Orthorhombic VNi3Se4 from first principles

This crystal was modelled from VNi3Se4 (P-43m) by rearranging the V and Ni atoms into a pattern of space group Imm2.

The geometry is from r2SCAN (500 eV cutoff) under symmetry constraints. Values from PBEsol and the machine-learned potential PET-OMat-S follow a separate relaxation.

Computing times, on virtual CPUs of a shared AMD EPYC server
Method | k-points | One run
r2SCAN | 6×6×6 | 4.1 min on 12 CPUs
PBEsol | 6×6×6 | 2.2 min on 4 CPUs
r2SCAN (second run) | 6×6×6 | 5.9 min on 4 CPUs
PET-OMat-S | n/a | under 1 s on 1 CPU
PBEsol+DMFT (w2dynamics) | 6×6×6 | not given
One run is the wall time to compute the 16-atom cell from scratch, at fixed geometry with those k-points, plus any analysis of its bands, orbitals and charges, which differs between methods. DMFT's k-points and times are for primitive cells, which can have fewer atoms, and one run covers its bands and all the iterations of its loop.

r2SCAN tends to overstate a metal's moments. The density of states is a broadened average over interpolated bands, and can be 20% or more from the value at the Fermi level itself. The spins were started parallel, and another order may lie lower.

Orthorhombic, Imm2 (No. 44), with a = 7.353 Å, b = 7.611 Å, c = 11.038 Å
V 2b (1/2, 0, 0.2411), 2b (0, 1/2, 0.0104)
Ni 2b (0, 1/2, 0.2614), 2b (0, 1/2, 0.4950), 8e (0.231, 0.248, 0.2459)
Se 4d (0, 0.251, 0.8684), 4d (0, 0.247, 0.3848), 4c (0.240, 0, 0.1200), 4c (0.234, 0, 0.6310)

Property | r2SCAN | PBEsol | PET-OMat-S
Formation energy (eV/atom) | −0.461 | −0.393 | −0.389
Spin moment per atom (μB) | 0.10 | 0.07 | n/a
Volume per atom (Å³) | 19.30 | 18.39 | 19.56
Bulk modulus (GPa) | n/a | n/a | 40
Density of states within 0.4 eV of E_F (states/eV per atom) | 0.71 | 0.80 | n/a

It has no band gap in r2SCAN, and the states at the Fermi level are mainly Ni d and Se p. The hybrid HSE06 in a DFT program has no result, as its electronic state failed the program's own checks. Dynamical mean-field theory (PBEsol+DMFT in w2dynamics; U = 8.5 eV and J = 0.93 eV on Ni d; U = 4.9 eV and J = 0.64 eV on V d; a static U of 3 eV on Se p) describes the paramagnet at 600 K. Such results depend on U and J, and some true Mott insulators stay metals. The paramagnet is a metal whose quasiparticles are damped, so its mass enhancement is rough. It has a mass enhancement of 1.8 and unscreened d moments of up to 1.2 μB.

At 0 K, PET-OMat-S finds no imaginary vibration at the zone centre. In r2SCAN another ordering, of space group P-43m, lies 50 meV/atom lower.